Relaxed structures: Ba2SnO4

In Ba2SnO4, a fraction x of the Ba atoms was replaced by Cd. Every composition used one cell of 14 atoms with 4 of these sites, and the atoms and the lattice relaxed.

Ba2SnO4 (Pbam), relaxed in vdW-DF3-opt2 (Quantum ESPRESSO):
{"group": "Pbam", "cell": {"a": 6.463, "b": 10.521, "c": 3.461}, "sites": [["Ba", "4g", 0.0654, 0.3234, 0], ["O", "4g", 0.1996, 0.0521, 0], ["O", "4h", 0.1253, 0.8219, 0.5], ["Sn", "2b", 0, 0, 0.5]]}

Ba3CdSn2O8 (Pm), relaxed in PBEsol (our DFT code):
{"group": "Pm", "cell": {"a": 6.454, "b": 3.38, "c": 10.245, "beta": 93.55}, "sites": [["Ba", "1a", 0.4315, 0, 0.8315], ["Ba", "1a", 0.6045, 0, 0.1966], ["Ba", "1a", 0.9189, 0, 0.6615], ["Cd", "1a", 0.1249, 0, 0.2899], ["O", "1a", 0.2184, 0, 0.0565], ["O", "1a", 0.2613, 0, 0.5323], ["O", "1a", 0.6594, 0, 0.4523], ["O", "1a", 0.8064, 0, 0.9639], ["O", "1b", 0.1153, 0.5, 0.8214], ["O", "1b", 0.3583, 0.5, 0.3078], ["O", "1b", 0.6002, 0.5, 0.6829], ["O", "1b", 0.9212, 0.5, 0.1988], ["Sn", "1b", 0.0136, 0.5, 0.006], ["Sn", "1b", 0.466, 0.5, 0.4986]]}

Ba3CdSn2O8 (Pm), relaxed in vdW-DF3-opt2 (Quantum ESPRESSO):
{"group": "Pm", "cell": {"a": 6.478, "b": 3.396, "c": 10.277, "beta": 93.35}, "sites": [["Ba", "1a", 0.4325, 0, 0.8311], ["Ba", "1a", 0.6004, 0, 0.1944], ["Ba", "1a", 0.9209, 0, 0.6612], ["Cd", "1a", 0.1195, 0, 0.2931], ["O", "1a", 0.2177, 0, 0.057], ["O", "1a", 0.2649, 0, 0.5342], ["O", "1a", 0.6623, 0, 0.4503], ["O", "1a", 0.8063, 0, 0.963], ["O", "1b", 0.1166, 0.5, 0.8218], ["O", "1b", 0.355, 0.5, 0.3088], ["O", "1b", 0.6029, 0.5, 0.682], ["O", "1b", 0.9187, 0.5, 0.1988], ["Sn", "1b", 0.0136, 0.5, 0.0062], ["Sn", "1b", 0.4686, 0.5, 0.4982]]}

BaCdSnO4 (Pmc21), relaxed in PBEsol (our DFT code):
{"group": "Pmc2_1", "cell": {"a": 3.327, "b": 6.522, "c": 9.795}, "sites": [["Ba", "2a", 0, 0.3638, 0.1814], ["Cd", "2a", 0, 0.122, 0.804], ["O", "2a", 0, 0.0081, 0.0354], ["O", "2a", 0, 0.399, 0.4634], ["O", "2b", 0.5, 0.1178, 0.3049], ["O", "2b", 0.5, 0.308, 0.7055], ["Sn", "2b", 0.5, 0.2029, 0.5054]]}

BaCdSnO4 (Pmc21), relaxed in vdW-DF3-opt2 (Quantum ESPRESSO):
{"group": "Pmc2_1", "cell": {"a": 3.338, "b": 6.51, "c": 9.862}, "sites": [["Ba", "2a", 0, 0.3585, 0.1801], ["Cd", "2a", 0, 0.1298, 0.8073], ["O", "2a", 0, 0.0053, 0.0362], ["O", "2a", 0, 0.4036, 0.461], ["O", "2b", 0.5, 0.1131, 0.3065], ["O", "2b", 0.5, 0.3124, 0.7041], ["Sn", "2b", 0.5, 0.2056, 0.5048]]}

BaCd3Sn2O8 (Pm), relaxed in PBEsol (our DFT code):
{"group": "Pm", "cell": {"a": 5.728, "b": 3.263, "c": 10.187, "beta": 90.19}, "sites": [["Ba", "1a", 0.4429, 0, 0.1792], ["Cd", "1a", 0.0627, 0, 0.6816], ["Cd", "1a", 0.5638, 0, 0.8144], ["Cd", "1a", 0.9475, 0, 0.3369], ["O", "1a", 0.2256, 0, 0.9461], ["O", "1a", 0.2802, 0, 0.457], ["O", "1a", 0.727, 0, 0.5609], ["O", "1a", 0.7661, 0, 0.0151], ["O", "1b", 0.0917, 0.5, 0.1844], ["O", "1b", 0.3556, 0.5, 0.6935], ["O", "1b", 0.669, 0.5, 0.3341], ["O", "1b", 0.8637, 0.5, 0.7978], ["Sn", "1b", 0.5094, 0.5, 0.513], ["Sn", "1b", 0.9949, 0.5, 0.9862]]}

BaCd3Sn2O8 (Pm), relaxed in vdW-DF3-opt2 (Quantum ESPRESSO):
{"group": "Pm", "cell": {"a": 5.763, "b": 3.276, "c": 10.223, "beta": 90.16}, "sites": [["Ba", "1a", 0.4431, 0, 0.179], ["Cd", "1a", 0.0624, 0, 0.6811], ["Cd", "1a", 0.5634, 0, 0.8148], ["Cd", "1a", 0.9476, 0, 0.3372], ["O", "1a", 0.2252, 0, 0.9459], ["O", "1a", 0.281, 0, 0.4566], ["O", "1a", 0.7263, 0, 0.561], ["O", "1a", 0.7668, 0, 0.0153], ["O", "1b", 0.0912, 0.5, 0.1843], ["O", "1b", 0.3558, 0.5, 0.6933], ["O", "1b", 0.669, 0.5, 0.3342], ["O", "1b", 0.8639, 0.5, 0.798], ["Sn", "1b", 0.5094, 0.5, 0.5129], ["Sn", "1b", 0.9949, 0.5, 0.9863]]}

Cd2SnO4 (Pbam), relaxed in vdW-DF3-opt2 (Quantum ESPRESSO):
{"group": "Pbam", "cell": {"a": 5.602, "b": 9.965, "c": 3.21}, "sites": [["Cd", "4g", 0.0601, 0.3239, 0], ["O", "4g", 0.2365, 0.0392, 0], ["O", "4h", 0.1345, 0.8069, 0.5], ["Sn", "2b", 0, 0, 0.5]]}
